Relaxed structures: NbVO5

Films of NbVO5 with (010) faces were cut to different thicknesses. Each has the bulk's composition, and bare surfaces. Indices refer to the conventional cell of the ordered crystal (Cm). The in-plane lattice was held at the bulk's, and all atoms relaxed.

The (010) surface of NbVO5 (Cm), 3.7 Å film, relaxed in r2SCAN:
14
Lattice="4.037 0.0012 0 -0.169 12.2756 0 0 0 14.8497" pbc="T T F"
O 3.773 9.811 6.043
O 1.922 7.85 6.255
O 0.068 2.661 6.546
Nb 0.173 7.918 6.69
O 2.025 4.34 6.984
O -0.046 6.057 7.014
V 3.604 4.331 7.248
V 3.519 10.469 7.602
O -0.13 12.195 7.836
O 1.941 10.478 7.865
Nb 0.258 1.78 8.159
O -0.016 8.798 8.304
O 2.006 1.712 8.595
O 3.857 3.673 8.807

The (010) surface of NbVO5 (Cm), 5.5 Å film, relaxed in r2SCAN:
21
Lattice="4.037 0.0012 0 -0.169 12.2756 0 0 0 16.6993" pbc="T T F"
O -0.078 5.991 5.856
O 2.008 7.904 6.051
O 1.913 4.405 6.371
Nb 0.303 7.753 6.527
O 3.944 2.713 6.571
V 3.483 4.428 6.618
O -0.116 9.622 6.908
O 0.018 0.06 8.35
Nb 0.175 1.928 8.35
O 1.962 2.039 8.35
O 3.7 4.681 8.35
O 0.406 7.277 8.35
O 1.937 10.582 8.35
V 3.53 10.569 8.35
O -0.116 9.622 9.791
O 3.944 2.713 10.128
V 3.483 4.428 10.082
Nb 0.303 7.753 10.172
O 1.913 4.405 10.328
O 2.008 7.904 10.648
O -0.078 5.991 10.843

The (010) surface of NbVO5 (Cm), 7.4 Å film, relaxed in r2SCAN:
28
Lattice="4.037 0.0012 0 -0.169 12.2756 0 0 0 18.5489" pbc="T T F"
O 3.95 5.856 6.113
O 1.944 7.774 6.28
O 3.91 2.957 6.586
Nb 0.185 7.691 6.647
O 3.874 9.639 6.606
V 3.554 4.527 7.203
O 1.971 4.691 7.354
O 0.032 0.098 7.53
V 3.505 10.695 7.914
O 1.914 10.703 8.002
Nb 0.29 1.846 8.179
O 2.056 1.908 8.258
O 0.008 7.461 8.448
O -0.033 3.955 8.937
O -0.118 10.092 9.612
O 0.093 1.323 10.101
O 1.971 8.045 10.291
Nb 0.206 7.984 10.37
O 1.999 4.565 10.547
V 3.59 4.557 10.635
O -0.053 6.235 11.019
O 1.887 10.829 11.195
V 3.47 10.665 11.346
Nb 0.269 1.553 11.902
O 3.959 3.501 11.943
O 3.826 9.094 11.963
O 2.028 1.636 12.269
O 3.866 11.994 12.436

The (010) surface of NbVO5 (Cm), 9.2 Å film, relaxed in r2SCAN:
35
Lattice="4.037 0.0012 0 -0.169 12.2756 0 0 0 20.3986" pbc="T T F"
O -0.077 6.009 5.96
O 1.91 8.024 6.018
O 3.973 2.666 6.376
O 1.97 4.421 6.526
Nb 0.169 7.851 6.48
V 3.556 4.378 6.647
O 3.851 9.806 6.961
Nb 0.21 1.967 8.206
O 1.978 1.96 8.235
O 4.011 0.057 8.275
O 0.192 7.55 8.265
O 3.897 4.114 8.364
V 3.525 10.624 8.443
O 1.932 10.549 8.571
O 3.971 2.396 10.199
O 1.912 4.306 10.199
V 3.493 4.327 10.199
O 3.937 5.963 10.199
Nb 0.378 7.835 10.199
O 2.14 7.92 10.199
O -0.072 9.871 10.199
O 1.932 10.549 11.828
O 3.897 4.114 12.035
V 3.525 10.624 11.956
O 4.011 0.057 12.124
O 0.192 7.55 12.134
Nb 0.21 1.967 12.193
O 1.978 1.96 12.164
O 3.851 9.806 13.438
V 3.556 4.378 13.751
O 1.97 4.421 13.873
Nb 0.169 7.851 13.919
O 3.973 2.666 14.022
O -0.077 6.009 14.439
O 1.91 8.024 14.381
